Relaxed structures: NiSi

The outermost plane of Si on both faces of a (001) film of NiSi was replaced by Al or Ge. The film has 16 atoms in its cell. They relaxed, at the in-plane lattice that an earlier step gave it.

A (001) film of NiSi, about 11 Å thick, relaxed in PBE (VASP):
16
Lattice="5.1997 0 0 0 3.3346 0 0 0 23.355" pbc="T T F"
Si 4.213 2.501 6.699
Ni 2.7 0.834 7.171
Ni 0.052 0.834 7.819
Si 1.656 2.501 8.346
Si 3.551 0.834 9.337
Ni 5.167 2.501 9.929
Ni 2.558 2.501 10.608
Si 0.935 0.834 11.218
Si 4.265 2.501 12.137
Ni 2.642 0.834 12.747
Ni 0.032 0.834 13.426
Si 1.648 2.501 14.018
Si 3.544 0.834 15.009
Ni 5.148 2.501 15.536
Ni 2.5 2.501 16.184
Si 0.986 0.834 16.656

A (001) film of NiSi, about 11 Å thick, with Al for the outermost Si, relaxed in PBE (VASP):
16
Lattice="5.1997 0 0 0 3.3346 0 0 0 22.9535" pbc="T T F"
Al 4.285 2.501 6.421
Ni 2.658 0.834 6.959
Ni 0.12 0.834 7.689
Si 1.655 2.501 8.11
Si 3.557 0.834 9.099
Ni 5.172 2.501 9.738
Ni 2.568 2.501 10.391
Si 0.941 0.834 11.017
Si 4.258 2.501 11.936
Ni 2.632 0.834 12.563
Ni 0.027 0.834 13.215
Si 1.642 2.501 13.855
Si 3.545 0.834 14.843
Ni 5.079 2.501 15.264
Ni 2.541 2.501 15.994
Al 0.914 0.834 16.532

A (001) film of NiSi, about 11 Å thick, with Ge for the outermost Si, relaxed in PBE (VASP):
16
Lattice="5.1997 0 0 0 3.3346 0 0 0 22.9535" pbc="T T F"
Ge 4.272 2.501 6.197
Ni 2.666 0.834 6.984
Ni 0.05 0.834 7.614
Si 1.634 2.501 8.123
Si 3.546 0.834 9.099
Ni 5.164 2.501 9.734
Ni 2.561 2.501 10.396
Si 0.944 0.834 11.014
Si 4.256 2.501 11.94
Ni 2.639 0.834 12.557
Ni 0.035 0.834 13.219
Si 1.654 2.501 13.854
Si 3.566 0.834 14.831
Ni 5.15 2.501 15.34
Ni 2.534 2.501 15.969
Ge 0.928 0.834 16.757
